Pd3Li3Al2 (Pmm2)

This crystal was derived from Pd3Cd3Al2 (Pmm2; itself made from Ag3Sn by substitution) by replacing Cd by Li.

VASP relaxed the cell in PBE, with PBE PAW potentials (Li_sv, Al, Pd), a 520 eV cutoff, Gaussian smearing of 0.1 eV. A copy was also relaxed with the machine-learned potential PET-OMat-S.

Computing times, on virtual CPUs of a shared Intel Xeon (Granite Rapids) server
Method | k-points | One run
PBE (VASP) | 8×6×7 | not given
r2SCAN (our DFT code) | 8×6×7 | 2.5 min on 1 CPU
PET-OMat-S | n/a | 1.1 s on 1 CPU
One run is the wall time to compute the 8-atom cell from scratch, at fixed geometry with those k-points, plus any analysis of its bands, orbitals and charges, which differs between methods.

The density of states is a broadened average over interpolated bands, and can be 20% or more from the value at the Fermi level itself.

data_Pd3Li3Al2
_symmetry_space_group_name_H-M 'Pmm2'
_symmetry_Int_Tables_number 25
_cell_length_a 4.257
_cell_length_b 5.656
_cell_length_c 4.772
_cell_angle_alpha 90
_cell_angle_beta 90
_cell_angle_gamma 90
loop_
_atom_site_label
_atom_site_fract_x
_atom_site_fract_y
_atom_site_fract_z
Al1 0 0 0.3307
Al2 0.5 0.5 0.679
Pd1 0.5 0 0.6696
Pd2 0.5 0.2548 0.1743
Li1 0 0.5 0.3038
Li2 0 0.2377 0.8341

At 0 K, PET-OMat-S finds it unstable, with imaginary vibration in a supercell of 64 atoms (down to 32i cm⁻¹).

Property | PBE | PET-OMat-S
Formation energy (eV/atom) | −0.512 | −0.526
Volume per atom (Å³) | 14.36 | 14.38
Bulk modulus (GPa) | n/a | 91
Density of states at E_F (states/eV per atom) | 0.40 | n/a

It has no band gap in PBE.